Computed properties of BaSr4Ta2Nb2O15 (P3m1)

BaSr4Ta2Nb2O15 was derived from Ba5Ta2Nb2O15 (P-3m1; itself made from Ba5Ta4O15 by substitution) by replacing 80% of the Ba by Sr in an ordered pattern.

Our DFT code relaxed the cell in PBEsol, with our DFT code's soft PAW datasets, plane waves to 420 eV, Gaussian smearing of 0.02 eV. That geometry also served for the hybrid HSE06@PBE (GPAW).

Computing times, on virtual CPUs of a shared Intel Xeon (Granite Rapids) server
Method | k-points | One run
PBEsol (our DFT code) | 4×4×2 | 28 s on 1 CPU
r2SCAN (our DFT code) | 4×4×2 | 76 s on 1 CPU
HSE06@PBE (GPAW) | 2×2×1 | not given
One run is the wall time to compute the 24-atom cell from scratch, at fixed geometry with those k-points, plus any analysis of its bands, orbitals and charges, which differs between methods.

A machine-learned potential finds that this structure, once disturbed, distorts and gains at least 9 meV per atom.

data_BaSr4Ta2Nb2O15
_symmetry_space_group_name_H-M 'P3m1'
_symmetry_Int_Tables_number 156
_cell_length_a 5.664
_cell_length_b 5.664
_cell_length_c 11.551
_cell_angle_alpha 90
_cell_angle_beta 90
_cell_angle_gamma 120
loop_
_atom_site_label
_atom_site_fract_x
_atom_site_fract_y
_atom_site_fract_z
O1 0.3374 0.1687 0.3897
O2 0.3298 0.1649 0.8091
O3 0.1688 0.3376 0.6122
O4 0.5003 0.0007 0.0011
O5 0.1653 0.3306 0.1928
Nb1 0 0 0.683
Nb2 0 0 0.3172
Sr1 0.3333 0.6667 0.7789
Sr2 0 0 0.9998
Sr3 0.6667 0.3333 0.5606
Ba1 0.3333 0.6667 0.4283
Sr4 0.6667 0.3333 0.2185
Ta1 0.6667 0.3333 0.8954
Ta2 0.3333 0.6667 0.1036

Property | PBEsol | HSE06@PBE
Band gap (eV) | 3.14 | 4.99
Formation energy (eV/atom) | −3.067 | n/a
Volume per atom (Å³) | 13.37 | n/a
Harmonic-mean electron mass (m_e) | 0.773 | n/a

In PBEsol the gap is nearly direct; the valence edge is mainly O p; the conduction edge is mainly Ta d.

At 0 K, PBEsol finds it unstable, with imaginary vibration at the zone centre (down to 132i cm⁻¹).